Relaxed structures from a DFT study of Si on S's site in CdS (F-43m)

They can include metastable forms and reference structures, such as a clean host or a free molecule. Learned potentials proposed many of the starting structures, and made any amorphous part.

A periodic cell (Cd64S63Si, charge +4), relaxed in r2SCAN:
128
Lattice="-11.755 0 11.755 0 11.755 11.755 -11.755 11.755 0" pbc="T T T"
Cd -2.979 5.909 2.936
Cd -5.899 2.968 2.953
Cd -0.405 3.303 3.318
Cd -5.582 8.542 3.253
Cd -8.573 11.534 3.412
S -4.428 4.434 4.429
S -7.401 7.365 4.421
S -13.286 13.188 4.447
S -10.341 10.235 4.454
Cd -3.004 2.945 5.93
Cd -5.912 5.888 5.91
Cd -0.025 5.903 5.9
Cd -2.967 8.863 5.893
Cd -11.764 11.78 5.938
Cd -8.853 8.78 5.991
Cd -5.888 11.797 5.966
Cd -8.854 14.734 5.964
S -7.407 4.412 7.35
S -13.213 10.255 7.318
S -10.306 7.29 7.389
S -4.427 7.372 7.35
S -7.371 10.301 7.354
S -16.197 13.17 7.363
S -10.307 13.241 7.37
S -13.26 16.185 7.357
Cd -0.325 8.545 8.497
Cd -5.718 3.133 8.636
Cd -11.751 2.997 8.789
Cd -2.981 5.893 8.834
Cd -11.755 8.815 8.818
Cd -5.907 8.829 8.827
Cd -14.62 11.748 8.78
Cd -8.838 11.771 8.842
Cd -3.053 11.798 8.802
Cd -11.784 14.72 8.824
Cd -5.915 14.728 8.829
Cd -8.82 17.617 8.835
Cd -8.829 5.872 8.884
S -16.054 10.178 10.201
S -19.053 12.929 10.211
S -10.288 4.352 10.345
S -13.21 7.307 10.255
S -7.374 7.365 10.296
S -10.307 10.289 10.277
S -4.432 10.301 10.292
S -13.233 13.23 10.279
S -7.361 13.241 10.278
S -16.185 16.171 10.321
S -10.292 16.17 10.279
S -13.251 19.126 10.324
Cd -0.499 11.539 11.489
Cd -17.186 11.796 11.641
Cd -11.741 5.916 11.744
Cd -14.593 8.786 11.746
Cd -11.749 11.77 11.747
Si -20.514 12.171 11.672
Cd -14.629 14.74 11.744
Cd -11.744 17.619 11.739
Cd -5.925 17.615 11.731
Cd -8.817 20.461 11.738
Cd -5.964 5.869 11.75
Cd -8.844 8.85 11.762
Cd -3.067 8.782 11.774
Cd -5.927 11.769 11.756
Cd -8.835 14.687 11.752
Cd -3.049 14.736 11.763
Cd -9.055 2.918 11.969
S -19.377 10.772 12.927
S -13.264 4.436 13.189
S -16.186 7.366 13.17
S -10.311 7.364 13.227
S -13.225 10.295 13.221
S -7.359 10.287 13.228
S -10.3 13.234 13.222
S -4.451 13.243 13.221
S -19.183 16.104 13.206
S -13.214 16.206 13.221
S -7.36 16.168 13.213
S -16.218 19.042 13.224
S -10.287 19.127 13.207
S -16.108 13.294 13.252
S -13.286 21.994 13.262
Cd -8.831 5.912 14.655
Cd -11.782 8.823 14.701
Cd -5.9 8.807 14.672
Cd -14.643 11.78 14.681
Cd -8.824 11.771 14.672
Cd -3.023 11.78 14.68
Cd -11.754 14.716 14.673
Cd -17.628 14.751 14.672
Cd -14.704 17.636 14.697
Cd -8.821 17.619 14.663
Cd -11.776 20.523 14.695
S -10.304 10.296 16.143
S -13.235 13.265 16.148
S -10.307 16.209 16.133
S -19.098 19.057 16.128
S -16.156 22.007 16.131
S -13.265 7.366 16.184
S -16.18 10.37 16.176
S -7.356 13.232 16.157
S -19.071 13.322 16.225
S -22.033 16.192 16.183
S -16.17 16.166 16.151
S -13.233 19.096 16.156
Cd -8.836 8.78 17.508
Cd -5.859 11.744 17.541
Cd -8.832 14.74 17.545
Cd -11.771 11.782 17.553
Cd -14.694 14.725 17.616
Cd -17.627 17.629 17.618
Cd -11.775 17.639 17.628
Cd -14.701 20.561 17.619
S -10.338 13.292 19.024
S -19.046 21.93 18.968
S -13.254 10.377 19.1
S -16.184 13.296 19.098
S -19.109 16.202 19.105
S -13.23 16.168 19.089
S -22.014 19.116 19.097
S -16.154 19.081 19.069
Cd -8.728 11.795 20.1
Cd -14.699 17.633 20.542
Cd -17.605 20.541 20.516
S -13.308 13.323 21.983
S -16.189 16.205 22.019
S -19.102 19.14 22.013
S -21.773 22.521 22.293

A periodic cell (Cd27S26Si, charge +1, atomic moments summing to 0.5 μB), relaxed in r2SCAN:
54
Lattice="-8.8163 0 8.8163 0 8.8163 8.8163 -8.8163 8.8163 0" pbc="T T T"
Cd -11.653 8.844 2.904
Cd -3.054 5.811 2.961
Cd -5.661 8.443 3.204
S -10.072 10.29 4.291
S -4.43 4.269 4.47
S -7.307 7.141 4.544
Cd -3.125 8.709 5.765
Cd -11.57 11.7 5.81
Cd -8.758 8.807 5.875
Cd -14.632 8.858 5.933
Cd -5.924 11.763 5.856
Cd -5.839 5.636 6.032
S -10.202 7.282 7.314
S -13.017 10.26 7.331
S -10.189 13.205 7.308
S -4.449 7.224 7.377
S -7.299 10.244 7.351
S -7.524 3.94 7.692
Cd -8.837 0.216 8.628
Cd -5.969 14.67 8.743
Cd -11.636 8.734 8.808
Cd -5.882 8.763 8.845
Cd -8.79 11.714 8.811
Cd -3.061 11.723 8.752
Cd -11.505 14.819 8.754
Cd -8.879 5.822 8.882
Si -7.555 2.331 9.281
Cd -13.933 11.534 9.337
S -13.256 7.3 10.209
S -10.084 16.298 10.238
S -10.458 4.389 10.26
S -7.341 7.26 10.288
S -10.233 10.225 10.306
S -4.415 10.227 10.296
S -7.32 13.171 10.283
S -12.844 13.448 10.426
Cd -8.747 3.07 11.606
Cd -8.79 14.683 11.687
Cd -8.792 8.737 11.785
Cd -11.583 11.739 11.829
Cd -5.91 11.67 11.759
Cd -14.589 14.742 11.775
S -13.302 10.315 13.108
S -10.362 7.282 13.185
S -16.121 13.253 13.162
S -13.15 16.25 13.229
S -7.36 10.226 13.263
S -10.204 13.271 13.263
Cd -8.786 5.906 14.632
Cd -8.941 11.63 14.67
Cd -11.763 14.712 14.674
S -10.574 10.228 15.992
S -13.27 13.245 16.101
S -16.185 16.201 16.124

A periodic cell (Cd27S26Si, charge +3, atomic moments summing to 0.5 μB), relaxed in r2SCAN:
54
Lattice="-8.8163 0 8.8163 0 8.8163 8.8163 -8.8163 8.8163 0" pbc="T T T"
Cd -3.099 5.826 2.892
Cd -8.819 5.884 2.968
Cd -6.137 8.425 2.979
Cd -0.602 3.071 3.176
S -4.444 4.361 4.446
S -10.419 10.156 4.546
S -7.417 7.188 4.635
Cd -5.902 0.068 5.872
Cd -8.747 2.976 5.942
Cd -11.752 5.946 5.932
Cd -5.878 5.707 6.046
Cd -0.314 6.151 6.016
Cd -8.857 8.779 5.998
Cd -11.889 11.711 5.971
Cd -5.862 11.76 6.069
S -4.411 7.38 7.289
S -10.266 13.19 7.292
S -7.345 10.257 7.365
S -10.301 7.316 7.467
S -13.294 10.237 7.462
S -7.287 4.237 7.582
Cd -0.398 8.662 8.458
Cd -2.811 6.025 8.727
Cd -8.788 5.845 8.842
Cd -5.896 8.779 8.839
Cd -3.098 11.729 8.802
Cd -8.785 11.762 8.815
Cd -5.977 14.696 8.838
Cd -11.755 8.825 8.877
Cd -14.492 11.77 9.042
S -10.4 4.394 10.217
S -7.356 7.308 10.314
S -13.325 7.361 10.281
S -10.251 10.289 10.27
S -4.476 10.265 10.31
S -7.389 13.233 10.312
S -12.975 13.406 10.274
S -10.229 16.268 10.349
Si -14.904 11.01 11.62
Cd -5.768 5.952 11.666
Cd -8.767 8.864 11.728
Cd -11.429 11.974 11.684
Cd -3.074 8.794 11.78
Cd -5.934 11.761 11.77
S -15.907 12.632 12.706
S -13.23 10.578 13.009
S -10.367 7.351 13.067
S -7.381 10.298 13.254
S -13.289 16.138 13.302
S -10.205 13.31 13.368
Cd -11.862 8.787 14.525
S -10.476 10.351 16.005
S -16.213 16.189 16.142
S -13.275 13.309 16.184

A periodic cell (Cd27S26Si, charge +4), relaxed in HSE06:
54
Lattice="-8.8163 0 8.8163 0 8.8163 8.8163 -8.8163 8.8163 0" pbc="T T T"
Cd -5.843 5.785 0.094
Cd -5.823 2.925 2.921
Cd -3.106 6.078 3.261
Cd -5.632 8.472 3.355
Cd -8.973 11.947 3.418
S -4.364 4.335 4.481
S -7.38 7.235 4.542
S -10.312 10.234 4.476
Cd -3.07 8.565 5.76
Cd -14.661 8.809 5.87
Cd -5.782 5.824 5.953
Cd -8.796 8.841 5.953
Cd -11.732 11.715 6.022
Cd -5.842 11.705 6.032
Cd -8.703 14.602 5.991
S -7.741 4.508 7.227
S -10.418 7.448 7.311
S -4.367 7.288 7.44
S -7.33 10.249 7.413
S -13.282 10.269 7.405
S -10.229 13.18 7.403
Cd -9.009 17.178 8.611
Si -8.383 2.996 8.709
Cd -8.84 6.309 8.766
Cd -3.019 11.759 8.842
Cd -5.842 8.842 8.857
Cd -11.773 8.887 8.871
Cd -8.79 11.719 8.883
Cd -11.751 14.548 8.871
Cd -14.694 11.535 8.983
S -9.764 4.085 10.017
S -7.288 7.367 10.326
S -10.274 10.253 10.329
S -4.342 10.275 10.298
S -13.314 13.131 10.273
S -7.326 13.183 10.338
S -10.323 16.096 10.328
S -13.2 7.326 10.35
Cd -8.777 8.832 11.742
Cd -11.788 11.717 11.689
Cd -8.787 14.666 11.744
Cd -14.66 14.684 11.751
Cd -11.771 17.614 11.783
S -10.423 13.281 13.105
S -7.277 10.249 13.187
S -13.24 16.155 13.213
S -10.15 7.303 13.31
S -13.177 10.269 13.308
S -16.024 13.197 13.315
Cd -8.834 11.82 14.219
Cd -11.787 14.715 14.681
S -13.169 13.228 16.202
S -16.033 16.097 16.205
S -9.807 10.551 16.427

A periodic cell (Cd27S26Si, charge +3, net moment 1 μB), relaxed in HSE06:
54
Lattice="-8.8163 0 8.8163 0 8.8163 8.8163 -8.8163 8.8163 0" pbc="T T T"
Cd -5.812 5.782 0.082
Cd -5.834 2.927 2.921
Cd -8.756 5.891 2.931
Cd -3.167 6.121 3.248
Cd -8.907 11.853 3.374
S -7.312 7.368 4.402
S -4.384 4.345 4.48
S -10.347 10.25 4.5
Cd -3.115 8.586 5.731
Cd -5.797 5.938 5.846
Cd -11.762 5.9 5.874
Cd -14.643 8.82 5.924
Cd -8.76 8.833 5.896
Cd -5.807 11.695 6.001
Cd -8.748 14.593 5.975
Cd -11.811 11.706 6.069
S -7.653 4.491 7.262
S -10.359 7.443 7.296
S -4.383 7.293 7.435
S -7.323 10.257 7.398
S -10.255 13.167 7.408
S -13.343 10.28 7.502
Si -8.338 3.002 8.714
Cd -8.967 17.179 8.667
Cd -8.789 6.289 8.761
Cd -11.749 8.872 8.838
Cd -2.98 11.747 8.841
Cd -5.847 8.85 8.86
Cd -8.792 11.711 8.877
Cd -11.825 14.499 8.873
Cd -14.795 11.058 9.502
S -9.74 4.088 10.02
S -13.183 7.325 10.299
S -10.269 10.255 10.332
S -4.333 10.281 10.301
S -13.366 13.068 10.284
S -7.324 13.186 10.323
S -10.361 16.069 10.316
S -7.274 7.373 10.351
Cd -14.661 8.881 11.739
Cd -11.765 11.756 11.71
Cd -8.79 8.832 11.759
Cd -14.639 14.656 11.764
Cd -11.767 17.605 11.792
S -10.367 13.3 13.121
S -7.268 10.238 13.2
S -13.237 16.154 13.238
S -10.179 7.301 13.307
S -13.163 10.291 13.282
S -16.041 13.189 13.327
Cd -8.79 11.838 14.263
S -13.139 13.209 16.197
S -16.05 16.063 16.196
S -9.772 10.542 16.433

A periodic cell (Cd27S26Si, charge +2), relaxed in HSE06:
54
Lattice="-8.8163 0 8.8163 0 8.8163 8.8163 -8.8163 8.8163 0" pbc="T T T"
Cd -2.906 2.956 0.072
Cd -5.829 5.862 0.133
Cd -5.8 2.945 2.917
Cd -8.759 5.957 2.954
Cd -11.704 8.829 3.027
Cd -8.201 11.229 3.057
Cd -3.273 6.237 3.322
S -10.195 10.283 4.435
S -4.377 4.357 4.504
S -7.327 7.366 4.478
Cd -11.76 5.918 5.922
Cd -5.829 5.9 5.907
Cd -3.022 8.716 5.85
Cd -14.631 8.822 5.949
Cd -8.778 14.509 5.906
Cd -8.798 8.825 5.968
Cd -11.707 11.68 6
Cd -5.792 11.763 6.059
S -7.853 4.605 7.049
S -4.373 7.306 7.436
S -10.383 7.439 7.399
S -7.314 10.27 7.443
S -10.262 13.165 7.447
S -13.305 10.291 7.5
Si -8.304 2.986 8.449
Cd -0.189 8.395 8.58
Cd -8.845 6.205 8.864
Cd -5.837 8.84 8.883
Cd -11.785 8.88 8.916
Cd -8.787 11.72 8.915
Cd -11.85 14.51 8.899
Cd -14.89 11 9.476
S -9.563 3.909 9.996
S -13.43 13.057 10.243
S -4.304 10.283 10.311
S -10.349 16.106 10.289
S -7.268 7.343 10.368
S -13.324 7.468 10.406
S -10.273 10.27 10.384
S -7.326 13.215 10.362
Cd -11.87 11.741 11.708
Cd -8.785 8.798 11.769
Cd -14.919 9.104 11.782
Cd -14.646 14.617 11.826
S -10.455 13.351 13.052
S -7.248 10.234 13.181
S -13.217 16.166 13.247
S -10.202 7.325 13.338
S -16.058 13.118 13.307
S -13.167 10.308 13.362
Cd -8.876 11.82 14.078
S -9.871 10.505 16.246
S -16.081 16.04 16.15
S -13.124 13.257 16.294

A periodic cell (Cd27S26Si, net moment 2 μB), relaxed in HSE06:
54
Lattice="-8.8163 0 8.8163 0 8.8163 8.8163 -8.8163 8.8163 0" pbc="T T T"
Cd -8.794 5.931 2.917
Cd -2.948 5.868 2.939
Cd -0.078 2.991 3.021
S -4.397 4.379 4.414
S -7.316 7.339 4.425
S -10.294 10.238 4.422
Cd -11.755 5.894 5.872
Cd -5.868 5.868 5.867
Cd -2.93 8.739 5.88
Cd -8.787 8.796 5.892
Cd -11.751 11.742 5.881
Cd -8.806 14.683 5.896
S -7.369 4.409 7.318
S -13.213 10.239 7.332
S -10.282 13.196 7.349
S -10.284 7.341 7.355
S -4.408 7.304 7.363
S -7.335 10.279 7.355
Cd -5.827 2.987 8.709
Cd -14.705 5.932 8.84
Cd -8.815 5.879 8.819
Cd -11.754 8.797 8.846
Cd -5.865 8.813 8.813
Cd -8.804 11.754 8.827
Cd -11.734 14.682 8.828
S -10.271 16.181 10.245
S -10.294 4.399 10.277
S -7.344 7.338 10.283
S -13.22 7.353 10.33
Si -16.145 10.217 10.302
S -10.281 10.279 10.291
S -4.406 10.285 10.28
S -13.224 13.201 10.282
S -7.341 13.228 10.287
Cd -5.881 5.871 11.742
Cd -2.942 8.8 11.722
Cd -5.879 11.759 11.747
Cd -8.818 8.812 11.757
Cd -11.739 11.762 11.768
Cd -14.625 8.915 11.856
S -10.267 7.304 13.217
S -7.349 10.284 13.216
S -16.145 13.213 13.239
S -10.277 13.269 13.195
S -13.228 16.155 13.207
S -13.131 10.314 13.318
Cd -8.841 11.773 14.65
Cd -5.9 8.798 14.673
Cd -14.667 11.765 14.722
S -10.368 10.328 16.073
S -13.237 13.27 16.18
S -16.184 16.171 16.161
Cd -8.881 8.938 17.533
Cd -11.778 11.773 17.611

A periodic cell (Cd27S26Si, charge -1, net moment 1 μB), relaxed in HSE06:
54
Lattice="-8.8163 0 8.8163 0 8.8163 8.8163 -8.8163 8.8163 0" pbc="T T T"
Cd -5.87 5.878 0.007
Cd -11.699 8.837 2.935
Cd -5.92 8.804 2.946
Cd -8.832 5.879 2.955
Cd -2.949 5.864 2.953
S -4.4 4.372 4.423
S -10.232 10.348 4.363
S -7.36 7.283 4.46
Cd -8.815 8.84 5.838
Cd -11.756 5.881 5.893
Cd -5.863 5.864 5.879
Cd -14.703 8.835 5.936
Cd -2.94 8.802 5.885
Cd -11.762 11.699 5.884
Cd -8.842 14.679 5.891
S -7.394 4.463 7.318
S -10.315 7.404 7.341
S -10.3 13.186 7.348
S -4.409 7.321 7.358
S -13.284 10.345 7.41
S -7.344 10.278 7.352
Cd -11.721 2.918 8.811
Cd -8.851 5.931 8.799
Cd -17.594 8.797 8.826
Cd -11.818 8.839 8.84
Cd -5.87 8.817 8.818
Cd -8.818 11.751 8.826
Cd -11.754 14.679 8.816
Cd -6.003 3.079 8.92
S -10.31 4.45 10.265
S -13.203 7.297 10.301
S -7.345 7.349 10.297
Si -16.167 10.189 10.293
S -10.295 10.278 10.3
S -4.4 10.278 10.293
S -7.349 13.208 10.297
S -13.201 13.267 10.332
S -10.314 16.11 10.29
Cd -8.69 3.079 11.671
Cd -8.825 8.817 11.771
Cd -11.785 11.738 11.785
Cd -5.881 11.749 11.762
Cd -14.661 14.748 11.797
S -10.288 7.321 13.228
S -7.35 10.277 13.241
S -10.298 13.206 13.243
S -13.2 10.247 13.265
S -16.115 13.279 13.278
S -13.193 16.219 13.258
Cd -14.668 11.741 14.687
Cd -8.84 11.736 14.725
S -10.311 10.243 16.144
S -16.155 16.094 16.129
S -13.21 13.205 16.177

A periodic cell (Cd27S26Si, charge -2), relaxed in HSE06:
54
Lattice="-8.8163 0 8.8163 0 8.8163 8.8163 -8.8163 8.8163 0" pbc="T T T"
Cd -8.802 11.716 2.92
Cd -5.875 2.943 2.958
Cd -8.831 5.89 2.97
Cd -11.733 8.802 2.963
S -4.414 4.425 4.419
S -7.361 7.325 4.436
S -10.34 10.272 4.471
Cd -8.807 2.935 5.944
Cd -2.946 2.965 5.885
Cd -11.749 5.859 5.892
Cd -5.895 5.914 5.877
Cd -14.678 8.801 5.918
Cd -8.829 8.81 5.864
S -7.332 4.452 7.319
S -4.407 7.361 7.348
S -13.173 10.274 7.311
S -10.278 7.323 7.362
S -7.353 10.28 7.355
S -10.288 13.233 7.359
Cd -11.71 2.934 8.833
Cd -8.814 5.835 8.834
Cd -14.675 5.886 8.807
Cd -2.942 5.905 8.823
Cd -11.772 8.81 8.812
Cd -5.881 8.822 8.826
Cd -8.82 11.767 8.825
Cd -17.558 8.847 8.902
Cd -14.718 11.72 8.857
S -10.336 4.454 10.309
S -13.205 7.321 10.275
S -7.345 7.338 10.302
S -10.283 10.278 10.293
S -4.406 10.274 10.308
Si -16.187 10.357 10.276
S -7.344 13.219 10.3
S -13.177 13.263 10.29
S -10.317 16.117 10.313
Cd -14.786 8.888 11.665
Cd -11.773 5.915 11.756
Cd -8.815 8.82 11.772
Cd -11.792 11.758 11.766
Cd -14.694 14.652 11.765
S -10.297 7.359 13.241
S -13.218 10.277 13.24
S -7.336 10.273 13.246
S -10.28 13.188 13.246
S -13.223 16.133 13.239
S -16.176 13.26 13.273
Cd -8.819 5.899 14.7
Cd -11.764 8.876 14.699
Cd -14.699 11.758 14.658
S -16.151 16.115 16.142
S -10.3 10.267 16.162
S -13.217 13.188 16.17

A periodic cell (Cd27S26Si), relaxed in HSE06:
54
Lattice="-8.8163 0 8.8163 0 8.8163 8.8163 -8.8163 8.8163 0" pbc="T T T"
Cd -2.746 2.743 0.026
Cd -5.925 5.919 0.019
Cd -11.717 8.75 2.995
Cd -3.456 6.416 3.112
Cd -8.457 11.399 3.574
S -4.385 4.441 4.29
S -7.424 7.441 4.37
S -10.325 10.137 4.628
Cd -5.889 5.978 5.726
Cd -2.958 3.002 5.859
Cd -0.048 5.905 5.868
Cd -14.687 8.82 5.892
Cd -11.715 5.845 5.982
Cd -8.843 8.66 6.101
Cd -5.723 11.779 6.1
S -7.272 4.453 7.119
S -4.412 7.348 7.271
S -13.207 10.316 7.311
S -10.29 13.227 7.33
S -7.327 10.255 7.416
S -10.281 7.198 7.605
Cd -5.858 3.019 8.76
Cd -8.614 5.688 8.846
Cd -2.967 5.894 8.762
Cd -5.835 8.774 8.842
Cd -0.086 8.771 8.781
Cd -11.794 8.874 8.835
Cd -8.829 11.766 8.816
Si -16.677 10.787 9.848
S -9.461 3.585 10.144
S -7.289 7.275 10.32
S -13.572 7.693 10.278
S -4.338 10.222 10.316
S -10.294 10.3 10.301
S -7.368 13.229 10.295
S -13.187 13.256 10.265
S -10.339 16.103 10.274
Cd -8.789 8.817 11.687
Cd -15.232 9.36 11.708
Cd -5.872 11.735 11.679
Cd -11.784 11.787 11.768
Cd -14.623 14.654 11.807
Cd -8.854 14.709 11.772
S -10.31 7.329 13.123
S -7.302 10.245 13.164
S -13.328 10.345 13.192
S -10.303 13.225 13.242
S -13.179 16.109 13.317
S -16.016 13.261 13.448
Cd -11.842 8.843 14.559
Cd -8.785 11.73 14.623
S -10.31 10.204 15.949
S -16.189 16.152 16.132
S -13.08 13.214 16.417

A periodic cell (Cd27S26Si, charge +4), relaxed in DD-RSH-CAM:
54
Lattice="-8.8163 0 8.8163 0 8.8163 8.8163 -8.8163 8.8163 0" pbc="T T T"
Cd -5.841 5.785 0.095
Cd -5.821 2.924 2.922
Cd -3.092 6.067 3.247
Cd -5.642 8.482 3.346
Cd -8.969 11.944 3.41
S -4.363 4.34 4.48
S -7.376 7.232 4.547
S -10.313 10.235 4.475
Cd -3.057 8.579 5.771
Cd -14.662 8.806 5.869
Cd -5.787 5.813 5.963
Cd -8.796 8.839 5.951
Cd -11.733 11.715 6.021
Cd -5.84 11.705 6.031
Cd -8.698 14.603 5.989
S -7.742 4.494 7.24
S -10.42 7.45 7.309
S -4.364 7.289 7.435
S -7.331 10.248 7.412
S -13.283 10.267 7.402
S -10.228 13.183 7.401
Cd -9.005 17.187 8.614
Si -8.402 2.993 8.712
Cd -8.843 6.305 8.767
Cd -3.021 11.759 8.84
Cd -5.84 8.84 8.857
Cd -11.774 8.885 8.871
Cd -8.79 11.719 8.883
Cd -11.753 14.549 8.872
Cd -14.688 11.536 8.98
S -9.769 4.089 10.013
S -7.288 7.367 10.325
S -10.273 10.252 10.331
S -4.341 10.275 10.298
S -13.316 13.133 10.275
S -7.326 13.184 10.34
S -10.323 16.098 10.327
S -13.2 7.327 10.352
Cd -8.776 8.829 11.745
Cd -11.79 11.717 11.69
Cd -8.788 14.669 11.744
Cd -14.661 14.685 11.753
Cd -11.771 17.612 11.784
S -10.424 13.283 13.102
S -7.276 10.25 13.187
S -13.239 16.155 13.213
S -10.151 7.303 13.312
S -13.177 10.268 13.307
S -16.021 13.195 13.314
Cd -8.838 11.819 14.223
Cd -11.787 14.715 14.681
S -13.17 13.229 16.202
S -16.031 16.099 16.208
S -9.813 10.555 16.423

A periodic cell (Cd27S26Si, charge +3, net moment 1 μB), relaxed in DD-RSH-CAM:
54
Lattice="-8.8163 0 8.8163 0 8.8163 8.8163 -8.8163 8.8163 0" pbc="T T T"
Cd -5.811 5.783 0.082
Cd -5.832 2.926 2.922
Cd -8.759 5.893 2.93
Cd -3.151 6.108 3.235
Cd -8.901 11.846 3.363
S -7.312 7.36 4.41
S -4.383 4.348 4.479
S -10.349 10.252 4.499
Cd -3.101 8.599 5.743
Cd -11.762 5.9 5.874
Cd -5.803 5.925 5.859
Cd -14.645 8.818 5.923
Cd -8.762 8.834 5.894
Cd -5.807 11.694 6
Cd -8.745 14.594 5.973
Cd -11.811 11.708 6.068
S -7.66 4.484 7.269
S -10.36 7.446 7.295
S -4.381 7.295 7.432
S -7.323 10.256 7.398
S -10.254 13.17 7.407
S -13.344 10.281 7.498
Si -8.355 3.005 8.712
Cd -8.962 17.19 8.673
Cd -8.791 6.287 8.762
Cd -11.75 8.871 8.838
Cd -2.98 11.747 8.84
Cd -5.844 8.849 8.861
Cd -8.793 11.711 8.877
Cd -11.825 14.5 8.871
Cd -14.785 11.065 9.494
S -9.745 4.093 10.016
S -13.184 7.327 10.302
S -10.269 10.254 10.334
S -4.331 10.281 10.301
S -13.367 13.072 10.283
S -7.324 13.187 10.325
S -10.362 16.07 10.314
S -7.273 7.375 10.351
Cd -14.664 8.871 11.75
Cd -11.767 11.757 11.71
Cd -8.79 8.829 11.762
Cd -14.641 14.657 11.766
Cd -11.766 17.604 11.792
S -10.368 13.302 13.118
S -7.267 10.238 13.2
S -13.236 16.154 13.238
S -10.18 7.301 13.309
S -13.162 10.289 13.281
S -16.041 13.187 13.325
Cd -8.793 11.836 14.263
S -13.139 13.21 16.197
S -16.05 16.065 16.198
S -9.777 10.547 16.429

A periodic cell (Cd27S26Si, charge +2), relaxed in DD-RSH-CAM:
54
Lattice="-8.8163 0 8.8163 0 8.8163 8.8163 -8.8163 8.8163 0" pbc="T T T"
Cd -2.902 2.955 0.074
Cd -5.832 5.868 0.128
Cd -5.799 2.942 2.921
Cd -8.758 5.964 2.952
Cd -11.699 8.831 3.034
Cd -8.212 11.231 3.053
Cd -3.256 6.216 3.313
S -10.194 10.3 4.429
S -4.373 4.348 4.508
S -7.31 7.363 4.482
Cd -11.762 5.921 5.92
Cd -5.83 5.88 5.918
Cd -3.011 8.716 5.86
Cd -8.78 14.507 5.909
Cd -14.625 8.826 5.953
Cd -8.8 8.829 5.956
Cd -11.708 11.673 5.997
Cd -5.796 11.766 6.051
S -7.861 4.594 7.057
S -4.373 7.301 7.436
S -10.385 7.447 7.399
S -7.314 10.268 7.437
S -10.271 13.161 7.443
S -13.309 10.312 7.5
Si -8.318 2.989 8.455
Cd -8.984 17.229 8.6
Cd -8.85 6.201 8.869
Cd -5.833 8.839 8.885
Cd -11.796 8.886 8.913
Cd -8.787 11.722 8.914
Cd -11.847 14.511 8.902
Cd -14.882 11.002 9.463
S -9.562 3.912 10.004
S -13.438 13.056 10.223
S -4.298 10.282 10.316
S -10.352 16.114 10.291
S -7.263 7.339 10.372
S -13.318 7.462 10.412
S -10.28 10.273 10.382
S -7.324 13.219 10.364
Cd -11.884 11.742 11.704
Cd -8.783 8.8 11.769
Cd -14.913 9.087 11.784
Cd -14.643 14.61 11.825
S -10.462 13.356 13.041
S -7.244 10.229 13.186
S -13.223 16.171 13.242
S -10.197 7.323 13.338
S -16.072 13.118 13.298
S -13.171 10.294 13.361
Cd -8.883 11.816 14.08
S -16.082 16.046 16.144
S -9.867 10.508 16.247
S -13.125 13.258 16.295

A periodic cell (Cd27S26Si, charge +1, net moment 1 μB), relaxed in DD-RSH-CAM:
54
Lattice="-8.8163 0 8.8163 0 8.8163 8.8163 -8.8163 8.8163 0" pbc="T T T"
Cd -2.772 2.747 0.025
Cd -5.923 5.92 0.035
Cd -8.833 5.928 2.934
Cd -11.69 8.778 2.982
Cd -3.479 6.402 3.129
Cd -8.433 11.428 3.646
S -4.405 4.435 4.319
S -7.413 7.449 4.394
S -10.305 10.142 4.64
Cd -5.898 5.959 5.763
Cd -3.05 8.799 5.765
Cd -2.946 3.005 5.862
Cd -0.091 5.879 5.867
Cd -11.71 5.847 5.975
Cd -8.838 8.666 6.129
Cd -5.714 11.787 6.151
S -7.321 4.414 7.144
S -4.429 7.331 7.312
S -13.198 10.258 7.279
S -7.326 10.262 7.435
S -10.314 13.23 7.364
S -10.285 7.194 7.611
Cd -5.775 3.041 8.595
Cd -2.967 5.902 8.818
Cd -8.832 11.769 8.827
Cd -8.618 5.728 8.855
Cd -5.843 8.784 8.867
Cd -11.784 8.857 8.861
Si -7.923 1.964 9.882
S -9.435 3.554 10.18
S -10.27 16.187 10.228
S -7.301 7.277 10.339
S -13.58 7.699 10.29
S -4.336 10.238 10.325
S -10.304 10.304 10.307
S -13.25 13.204 10.258
S -7.369 13.239 10.296
Cd -8.815 8.814 11.695
Cd -5.879 11.747 11.681
Cd -15.159 9.327 11.759
Cd -11.787 11.775 11.775
Cd -14.642 14.657 11.818
S -10.329 7.323 13.132
S -7.31 10.242 13.149
S -13.321 10.357 13.232
S -10.307 13.26 13.2
S -13.141 16.1 13.268
S -15.995 13.276 13.491
Cd -8.811 11.733 14.549
Cd -5.856 8.791 14.628
S -10.336 10.242 15.92
S -16.149 16.12 16.071
S -13.062 13.24 16.433
Cd -8.904 8.741 17.37

A periodic cell (Cd27S26Si, net moment 2 μB), relaxed in DD-RSH-CAM:
54
Lattice="-8.8163 0 8.8163 0 8.8163 8.8163 -8.8163 8.8163 0" pbc="T T T"
Cd -8.793 5.929 2.917
Cd -2.949 5.867 2.94
Cd -0.088 3 3.031
S -4.397 4.378 4.414
S -7.318 7.337 4.427
S -10.296 10.236 4.424
Cd -11.755 5.893 5.871
Cd -5.867 5.867 5.866
Cd -2.93 8.735 5.881
Cd -8.788 8.796 5.893
Cd -11.751 11.741 5.881
Cd -8.807 14.683 5.897
S -7.372 4.413 7.315
S -13.212 10.237 7.33
S -10.282 13.196 7.349
S -10.285 7.342 7.355
S -4.409 7.303 7.365
S -7.335 10.28 7.356
Cd -5.818 2.997 8.698
Cd -14.706 5.931 8.841
Cd -8.815 5.88 8.818
Cd -11.753 8.797 8.846
Cd -5.865 8.813 8.813
Cd -8.804 11.753 8.827
Cd -11.733 14.681 8.828
S -10.271 16.18 10.246
S -10.297 4.402 10.275
S -7.344 7.339 10.283
S -13.219 7.351 10.328
Si -16.144 10.211 10.303
S -10.28 10.279 10.291
S -4.407 10.286 10.28
S -13.222 13.203 10.283
S -7.341 13.227 10.287
Cd -5.881 5.871 11.743
Cd -2.943 8.8 11.722
Cd -5.879 11.759 11.747
Cd -8.818 8.812 11.757
Cd -11.737 11.763 11.767
Cd -14.609 8.902 11.873
S -10.266 7.303 13.216
S -7.349 10.284 13.215
S -16.144 13.216 13.241
S -10.277 13.271 13.194
S -13.228 16.156 13.207
S -13.124 10.32 13.324
Cd -8.841 11.774 14.647
Cd -5.899 8.798 14.672
Cd -14.667 11.765 14.725
S -10.375 10.334 16.066
S -13.238 13.273 16.18
S -16.183 16.17 16.16
Cd -8.895 8.928 17.518
Cd -11.781 11.773 17.612
